Mg4CoCu (P6222)

The starting structure is that of Mg4NiCu (P6222), with Ni replaced by Co.

VASP relaxed the atoms and the lattice in PBE, with PBE PAW potentials (Mg, Co, Cu), a 520 eV cutoff, Gaussian smearing of 0.1 eV and 6×6×2 k-points along the computed cell's own vectors. The spins are collinear and spin–orbit coupling is left out, so no moment has an orbital part. An atom's moment is the part within a sphere round it, so the atoms' moments needn't add up to the cell's. In a test, such moments on V to Ni lay typically 0.2 to 0.4 μB from measured ordered moments. In a test, a search of spin orders like the one below ended with antiparallel spins for three in four known antiferromagnets, and with parallel ones for seven in eight ferromagnets.

Computing times, on virtual CPUs of a shared server
Method | k-points | Work | Runs | Total CPU time
PBE (VASP) | 6×6×2 | 1 cell of 18 atoms, relaxed | 3 | 67 min
A total includes any relaxation, mostly from another method's geometry, and further runs for band edges, spin states, other properties or references, whose cells and meshes can differ.

The PBE formation energy is against the pure elements, each relaxed by the same method, and has no fitted corrections. In a test on known compounds, such values lay typically 0.05 eV per atom from measured enthalpies, and over 0.18 in one case of ten. It doesn't show whether the crystal is stable against other compounds.

The crystal is hexagonal, P6222 (No. 180), with a = 5.243 Å, c = 13.369 Å. These and the sites are of the conventional cell, and the computed one has 18 atoms.

Element | Site | Position | Spin moment in PBE (μB)
Mg | 6i | 0.1588, 0.3175, 0 | 0.00
Mg | 6f | 1/2, 0, 0.1165 | 0.00
Co | 3b | 0, 0, 0.1667 | 0.64
Cu | 3d | 0, 1/2, 0.1667 | −0.01

Property | Method and value
Net spin moment of the 18-atom cell | PBE gives 1.95 μB
Formation energy | PBE gives −0.022 eV/atom
Volume | PBE gives 17.68 Å³ per atom

In PBE the state given has parallel spins, and no gap or one of under 0.1 eV. Its spins started with sizes of 2.5 μB on Co. The crystal was first relaxed from a start with parallel spins, and one other pattern of signs was then tried at that geometry. The first state is the one given. The other had antiparallel spins that don't cancel, with a net moment of 0.32 μB for this cell, and lay 5 meV per atom of Co above it. So small a difference leaves the true order open. The relaxation kept the symmetry of the atoms and their starting spins. Any distortions of under 0.02 Å were then averaged out.